Crystal record: SnGeSb4Te4S4 (Cm)

This crystal was derived from SnGeSb4Te8 (Cm; itself made from GeSb2Te4 by substitution) by replacing 50% of the Te by S in an ordered pattern.

Method
We optimised the atoms and lattice with plane-wave rev-vdW-DF2 in VASP, keeping the symmetry.

Computing times, on virtual CPUs of a shared server
Method | k-points | One run
rev-vdW-DF2 (VASP) | 5×3×5 | 3.5 min on 12 CPUs
One run is the wall time to compute the 14-atom cell from scratch, at fixed geometry with those k-points, plus any analysis of its bands, orbitals and charges, which differs between methods.

The formation energy's elemental references include the S8 molecule.

Structure
The crystal is monoclinic (Cm). Its primitive cell in extended XYZ format, in Å:
14
Lattice="0 4.1297 0 -0.3804 0 6.9626 13.7875 -2.0649 0.5198" pbc="T T T"
Ge 9.181 0 5.699
Sn 9.787 2.065 2.339
Sb 3.771 2.065 1.433
Sb 13.355 0 4.038
Sb 3.662 0 5.186
Sb 0.258 0 0.068
S 8.386 0 3.417
S 5.302 0 0.481
S 12.431 0 1.644
S 1.533 2.065 6.07
Te 1.809 0 2.608
Te 7.61 2.065 6.767
Te 5.414 2.065 3.978
Te 11.54 2.065 5.167

Sn has 4 S at 2.72 to 3.43 and 2 Te at 3.11 to 3.33 Å; Ge has 1 S at 2.42 and 4 Te at 2.81 to 3.18 Å.

Stability
Its rev-vdW-DF2 energy of mixing from SnGeSb4Te8 and SnGeSb4S8 in the Cm structure is +24 meV/atom.

Properties
Formation energy (eV/atom): rev-vdW-DF2 gives −0.228
Volume per atom (Å³): rev-vdW-DF2 gives 28.38